Relaxed structures: PbO2

The amount of Lu in PbO2 was varied, by putting it in place of one Pb atom in cells of 24 and 12 atoms. In each cell the atoms and the lattice relaxed.

PbO2 (P42/mnm), relaxed in B3LYP (our DFT code):
{"group": "P4_2/mnm", "cell": {"a": 5.04, "c": 3.407}, "sites": [["O", "4f", 0.1923, 0.8077, 0.5], ["Pb", "2a", 0, 0, 0]]}

Lu substituting for Pb in PbO2 (P42/mnm), 12.5% Lu, spin-polarized, relaxed in r2SCAN (our DFT code):
{"group": "Immm", "cell": {"a": 7.032, "b": 7.068, "c": 13.65}, "sites": [["Lu", "2a", 0, 0, 0], ["O", "4g", 0, 0.3075, 0], ["O", "4h", 0, 0.3074, 0.5], ["O", "8l", 0, 0.3065, 0.2481], ["O", "8m", 0.1923, 0, 0.3752], ["O", "8m", 0.1951, 0, 0.1261], ["Pb", "2c", 0, 0, 0.5], ["Pb", "4i", 0, 0, 0.2498], ["Pb", "4j", 0, 0.5, 0.1239], ["Pb", "4j", 0, 0.5, 0.3736]]}

Lu substituting for Pb in PbO2 (P42/mnm), 12.5% Lu, spin-polarized, relaxed in PBEsol (our DFT code):
{"group": "Immm", "cell": {"a": 7.044, "b": 7.083, "c": 13.679}, "sites": [["Lu", "2a", 0, 0, 0], ["O", "4g", 0, 0.3069, 0], ["O", "4h", 0, 0.3076, 0.5], ["O", "8l", 0, 0.3069, 0.248], ["O", "8m", 0.1919, 0, 0.375], ["O", "8m", 0.1944, 0, 0.1254], ["Pb", "2c", 0, 0, 0.5], ["Pb", "4i", 0, 0, 0.2493], ["Pb", "4j", 0, 0.5, 0.1235], ["Pb", "4j", 0, 0.5, 0.3736]]}

Lu substituting for Pb in PbO2 (P42/mnm), 12.5% Lu, spin-polarized, relaxed in BEEF-vdW (VASP) (doubtful):
{"group": "Immm", "cell": {"a": 7.195, "b": 7.244, "c": 13.891}, "sites": [["Lu", "2a", 0, 0, 0], ["O", "4g", 0, 0.3067, 0], ["O", "4h", 0, 0.3079, 0.5], ["O", "8l", 0, 0.3071, 0.2478], ["O", "8m", 0.1917, 0, 0.3751], ["O", "8m", 0.1945, 0, 0.1257], ["Pb", "2c", 0, 0, 0.5], ["Pb", "4i", 0, 0, 0.2493], ["Pb", "4j", 0, 0.5, 0.1228], ["Pb", "4j", 0, 0.5, 0.3732]]}

Lu substituting for Pb in PbO2 (P42/mnm), 12.5% Lu, spin-polarized, relaxed in r2SCAN+rVV10 (our DFT code):
{"group": "Immm", "cell": {"a": 6.996, "b": 7.032, "c": 13.647}, "sites": [["Lu", "2a", 0, 0, 0], ["O", "4g", 0, 0.3074, 0], ["O", "4h", 0, 0.3072, 0.5], ["O", "8l", 0, 0.3064, 0.2482], ["O", "8m", 0.1925, 0, 0.3752], ["O", "8m", 0.1951, 0, 0.126], ["Pb", "2c", 0, 0, 0.5], ["Pb", "4i", 0, 0, 0.2497], ["Pb", "4j", 0, 0.5, 0.1239], ["Pb", "4j", 0, 0.5, 0.3737]]}

Lu substituting for Pb in PbO2 (P42/mnm), 12.5% Lu, spin-polarized, relaxed in HSE06 (our DFT code):
{"group": "Immm", "cell": {"a": 6.989, "b": 7.045, "c": 13.575}, "sites": [["Lu", "2a", 0, 0, 0], ["O", "4g", 0, 0.3111, 0], ["O", "4h", 0, 0.3087, 0.5], ["O", "8l", 0, 0.307, 0.2486], ["O", "8m", 0.1918, 0, 0.3755], ["O", "8m", 0.1952, 0, 0.128], ["Pb", "2c", 0, 0, 0.5], ["Pb", "4i", 0, 0, 0.2507], ["Pb", "4j", 0, 0.5, 0.1253], ["Pb", "4j", 0, 0.5, 0.3735]]}

Lu substituting for Pb in PbO2 (P42/mnm), 25% Lu, spin-polarized, relaxed in r2SCAN (our DFT code):
{"group": "Immm", "cell": {"a": 6.839, "b": 7.007, "c": 7.095}, "sites": [["Lu", "2a", 0, 0, 0], ["O", "4i", 0, 0, 0.3061], ["O", "4j", 0, 0.5, 0.1922], ["O", "8n", 0.2476, 0.306, 0.5], ["Pb", "2b", 0, 0.5, 0.5], ["Pb", "4f", 0.2478, 0, 0.5]]}

Lu substituting for Pb in PbO2 (P42/mnm), 25% Lu, spin-polarized, relaxed in PBEsol (our DFT code):
{"group": "Immm", "cell": {"a": 6.838, "b": 7.02, "c": 7.108}, "sites": [["Lu", "2a", 0, 0, 0], ["O", "4i", 0, 0, 0.3053], ["O", "4j", 0, 0.5, 0.1918], ["O", "8n", 0.2487, 0.3067, 0.5], ["Pb", "2b", 0, 0.5, 0.5], ["Pb", "4f", 0.247, 0, 0.5]]}

Lu substituting for Pb in PbO2 (P42/mnm), 25% Lu, spin-polarized, relaxed in r2SCAN+rVV10 (our DFT code):
{"group": "Immm", "cell": {"a": 6.838, "b": 6.97, "c": 7.054}, "sites": [["Lu", "2a", 0, 0, 0], ["O", "4i", 0, 0, 0.3061], ["O", "4j", 0, 0.5, 0.1924], ["O", "8n", 0.2479, 0.3061, 0.5], ["Pb", "2b", 0, 0.5, 0.5], ["Pb", "4f", 0.2479, 0, 0.5]]}

Lu substituting for Pb in PbO2 (P42/mnm), 25% Lu, spin-polarized, relaxed in B3LYP (our DFT code):
{"group": "Immm", "cell": {"a": 6.909, "b": 7.032, "c": 7.154}, "sites": [["Lu", "2a", 0, 0, 0], ["O", "4i", 0, 0, 0.3089], ["O", "4j", 0, 0.5, 0.1908], ["O", "8n", 0.2448, 0.3064, 0.5], ["Pb", "2b", 0, 0.5, 0.5], ["Pb", "4f", 0.2486, 0, 0.5]]}

Lu substituting for Pb in PbO2 (P42/mnm), 25% Lu, spin-polarized, relaxed in HSE06 (our DFT code):
{"group": "Immm", "cell": {"a": 6.859, "b": 6.935, "c": 7.055}, "sites": [["Lu", "2a", 0, 0, 0], ["O", "4i", 0, 0, 0.3104], ["O", "4j", 0, 0.5, 0.1915], ["O", "8n", 0.2444, 0.3057, 0.5], ["Pb", "2b", 0, 0.5, 0.5], ["Pb", "4f", 0.2489, 0.5, 0]]}
